Relaxed structures: Sr2CN2Cl2

The amount of S in Sr2CN2Cl2 was varied, by putting it in place of one N atom in cells of 28 and 14 atoms. In each cell the atoms and the lattice relaxed.

S substituting for N in Sr2CN2Cl2 (C2/m), 12.5% S, spin-polarized, relaxed in PBEsol (VASP):
28
Lattice="1.0462 4.2959 -7.2394 1.0462 -4.2959 -7.2394 -9.6476 0 0.0729" pbc="T T T"
Cl -4.159 0 -13.378
Sr -1.296 0 -12.471
S -6.959 0 -11.282
C 0.986 0 -11.106
N -4.407 -2.167 -10.444
N -4.407 2.167 -10.444
N 0.188 0 -10.166
Sr -0.458 -2.19 -9.108
Sr -5.102 0 -9.082
Sr -0.458 2.19 -9.108
Cl -7.132 -2.095 -8.289
Cl -7.132 2.095 -8.289
Cl -2.354 0 -8.206
Cl -0.341 -2.096 -6.165
Cl -0.341 2.096 -6.165
Cl -5.065 0 -6.115
Sr -7.036 -1.987 -5.351
Sr -7.036 1.987 -5.351
Sr -2.211 0 -5.202
N -3.097 -2.123 -3.97
N -7.936 0 -3.978
N -3.097 2.123 -3.97
C -4.275 -2.125 -3.587
C -4.275 2.125 -3.587
C -9.09 0 -3.527
N -0.594 0 -3.148
Sr -6.306 0 -1.938
Cl -3.43 0 -1.015

S substituting for N in Sr2CN2Cl2 (C2/m), 25% S, spin-polarized, relaxed in PBEsol (VASP):
14
Lattice="-4.7965 2.1385 0.0203 4.9555 6.7788 -0.0445 -3.842 -2.2808 -7.1801" pbc="T T T"
Cl -5.011 4.236 -6.162
Cl -5.276 -0.065 -6.094
Sr -2.24 0.128 -5.351
Sr -2.139 4.152 -5.32
S 1.733 4.505 -4.199
N -3.083 2.152 -4.015
C -4.252 2.153 -3.595
C 0.245 4.873 -3.402
N -5.413 2.153 -3.174
N -0.801 4.281 -3.113
Sr -1.488 2.146 -1.9
Sr -1.176 6.692 -1.947
Cl -3.368 4.505 -1.08
Cl 1.692 6.683 -1.056
